Relaxed structures: Sr2TiRuO6

One point defect at a time was put into Sr2TiRuO6: O vacancy (site 2 of 2); Ti-on-Sr antisite. The perfect cell has 30 atoms. Its lattice was held, and the atoms relaxed.

A neutral O vacancy (site 2 of 2) in Sr2TiRuO6 (I4/m), 30-atom cell, relaxed in PBE (VASP):
29
Lattice="0 5.5767 0 5.5767 0 0 -2.7883 2.7883 -11.8311" pbc="T T T"
O -1.353 4.145 -11.772
O 1.432 4.224 -11.772
Ti 0 5.577 -11.804
O -1.432 6.93 -11.772
O 1.353 7.008 -11.772
Sr 0 2.788 -9.865
O 0 5.577 -9.905
Sr 2.788 5.577 -9.865
O 1.415 4.127 -8
O -1.449 4.161 -8
O -1.415 7.026 -8
O 1.449 6.992 -8
Ru 0 5.577 -7.947
Ti 2.788 2.788 -7.727
Sr 0 2.788 -5.876
O 2.788 2.788 -5.906
O 0 5.577 -5.918
Sr 2.788 5.577 -5.876
Ti 0 5.577 -3.988
O 4.129 1.317 -3.94
O 1.317 1.447 -3.94
Ru 2.788 2.788 -3.892
O 4.259 4.129 -3.94
O 1.447 4.259 -3.94
Sr 0 2.788 -1.968
O 0 5.577 -1.981
Sr 2.788 5.577 -1.968
O 2.788 2.788 -1.932
Ru 0 5.577 -0.013

A neutral Ti-on-Sr antisite in Sr2TiRuO6 (I4/m), 30-atom cell, relaxed in PBE (VASP):
30
Lattice="0 5.5767 0 5.5767 0 0 -2.7883 2.7883 -11.8311" pbc="T T T"
Ru -2.706 2.852 -11.755
O 1.159 7.186 -11.822
O 2.14 4.679 -10.797
Sr -0.029 2.777 -9.888
O -0.612 5.741 -9.903
O 3.002 7.774 -9.877
Ti 2.967 5.758 -9.553
O -1.892 4.483 -8.125
O 1.69 6.528 -8.145
O 1.086 3.803 -8.011
Ti 2.699 2.777 -7.864
Ru -0.084 5.53 -7.933
O -1.261 7.185 -7.694
O 2.633 2.874 -5.976
O 0.104 5.441 -5.931
Sr 2.763 5.588 -5.892
Sr -0.023 2.81 -5.825
O 4.153 1.373 -4.139
O 1.345 1.404 -3.962
Ru 2.769 2.788 -3.946
O 4.191 4.196 -3.945
Ti -0.023 5.598 -3.937
O 1.365 4.212 -3.766
Sr -0.07 2.803 -2.05
Sr 2.772 5.601 -2.039
O 2.973 2.64 -1.93
O -0.175 5.861 -1.938
O 1.216 4.048 -0.39
Ti 2.644 2.975 -0.062
O 1.782 1.172 -0.029
